Magnetic moments of V2Fe3C2 (C2/c)

The starting structure is that of Fe5C2 (C2/c), with the Fe on one of its sites replaced by V.

Method
VASP relaxed the atoms and the lattice in PBE, with PBE PAW potentials (C, V_pv, Fe_pv), a 520 eV cutoff, Gaussian smearing of 0.1 eV and 6×5×2 k-points along the computed cell's own vectors. The spins are collinear and spin–orbit coupling is left out, so no moment has an orbital part. An atom's moment is the part within a sphere round it, so the atoms' moments needn't add up to the cell's. In a test, such moments on V to Ni lay typically 0.2 to 0.4 μB from measured ordered moments. In a test, a search of spin orders like the one below ended with antiparallel spins for three in four known antiferromagnets, and with parallel ones for seven in eight ferromagnets.

Computing times, on virtual CPUs of a shared Intel Xeon server
Method | k-points | Work | Runs | Total CPU time
PBE (VASP) | 6×5×2 | 1 cell of 28 atoms, relaxed | 10 | 17 h
A total includes any relaxation, mostly from another method's geometry, and further runs for band edges, spin states, other properties or references, whose cells and meshes can differ.

The PBE formation energy is against the pure elements, each relaxed by the same method, and has no fitted corrections. In a test on known compounds, such values lay typically 0.05 eV per atom from measured enthalpies, and over 0.18 in one case of ten. It doesn't show whether the crystal is stable against other compounds.

Results
Net spin moment of the 28-atom cell: PBE gives 0.00 μB
Formation energy: PBE gives −0.173 eV/atom
Volume: PBE gives 9.49 Å³ per atom

In PBE the state given has antiparallel spins that cancel, and no gap or one of under 0.1 eV. Its spins started with sizes of 3 μB on Fe. The cell was doubled to hold this order. The crystal was first relaxed from a start with parallel spins, and two other patterns of signs were then tried at that geometry. The lower lay 9 meV per atom of Fe below the first state, so it was relaxed in its turn and is the one given. The first had antiparallel spins that don't cancel, with a net moment of 7.43 μB for this cell. So small a difference leaves the true order open. The relaxation kept the symmetry of the atoms and their starting spins. Any distortions of under 0.02 Å were then averaged out.

Structure
The crystal is monoclinic (C2/c). Its 28-atom cell in POSCAR format:
V2Fe3C2
1.0
0 4.4347 0
0.6677 0 -5.1136
-11.7158 0 0.0081
C V Fe
8 8 12
Direct
0.8301 0.5775 0.6114
0.8301 0.9225 0.3886
0.1699 0.4225 0.3886
0.1699 0.0775 0.6114
0.3301 0.5775 0.1114
0.3301 0.9225 0.8886
0.6699 0.4225 0.8886
0.6699 0.0775 0.1114
0.1056 0.5725 0.8982
0.1056 0.9275 0.1018
0.8944 0.0725 0.8982
0.8944 0.4275 0.1018
0.6056 0.5725 0.3982
0.6056 0.9275 0.6018
0.3944 0.0725 0.3982
0.3944 0.4275 0.6018
0.9063 0.3113 0.7119
0.9063 0.1887 0.2881
0.0937 0.6887 0.2881
0.0937 0.8113 0.7119
0.0891 0.75 0.5
0.9109 0.25 0.5
0.4063 0.3113 0.2119
0.4063 0.1887 0.7881
0.5937 0.6887 0.7881
0.5937 0.8113 0.2119
0.5891 0.75 0
0.4109 0.25 0

Spin moments in μB, in the same order of atoms:
PBE: −0.01 0.01 0.01 −0.01 0.01 −0.01 −0.01 0.01 −0.19 0.19 −0.19 0.19 0.19 −0.19 0.19 −0.19 1.31 −1.31 −1.31 1.31 0.00 0.00 −1.31 1.31 1.31 −1.31 0.00 0.00